Relaxed structures: FeBiI

A uniaxial stress strained FeBiI along [001]. Positive strain is tensile. Indices refer to the conventional cell of the ordered crystal (Pmn21). The atoms and the rest of the lattice relaxed, so that the only stress is the imposed one.

FeBiI (Pmn21), -0.75% uniaxial strain along [001], spin-polarized, relaxed in PBEsol (VASP):
{"group": "Pmn2_1", "cell": {"a": 3.744, "b": 5.847, "c": 6.469}, "sites": [["Bi", "2a", 0, 0.9845, 0.3454], ["Fe", "2a", 0, 0.7449, 0.0058], ["I", "2a", 0, 0.5381, 0.6488]]}

FeBiI (Pmn21), -1.5% uniaxial strain along [001], spin-polarized, relaxed in PBEsol (VASP):
{"group": "Pmn2_1", "cell": {"a": 3.754, "b": 5.856, "c": 6.421}, "sites": [["Bi", "2a", 0, 0.9854, 0.3459], ["Fe", "2a", 0, 0.7446, 0.0058], ["I", "2a", 0, 0.5374, 0.6484]]}

FeBiI (Pmn21), -2.25% uniaxial strain along [001], spin-polarized, relaxed in PBEsol (VASP):
{"group": "Pmn2_1", "cell": {"a": 3.766, "b": 5.863, "c": 6.372}, "sites": [["Bi", "2a", 0, 0.9864, 0.3464], ["Fe", "2a", 0, 0.7443, 0.0058], ["I", "2a", 0, 0.5365, 0.6479]]}

FeBiI (Pmn21), -2.25% uniaxial strain along [001], other dimensions held, spin-polarized, relaxed in PBEsol (VASP):
{"group": "Pmn2_1", "cell": {"a": 3.737, "b": 5.837, "c": 6.372}, "sites": [["Bi", "2a", 0, 0.9852, 0.3463], ["Fe", "2a", 0, 0.7439, 0.0058], ["I", "2a", 0, 0.5375, 0.6479]]}
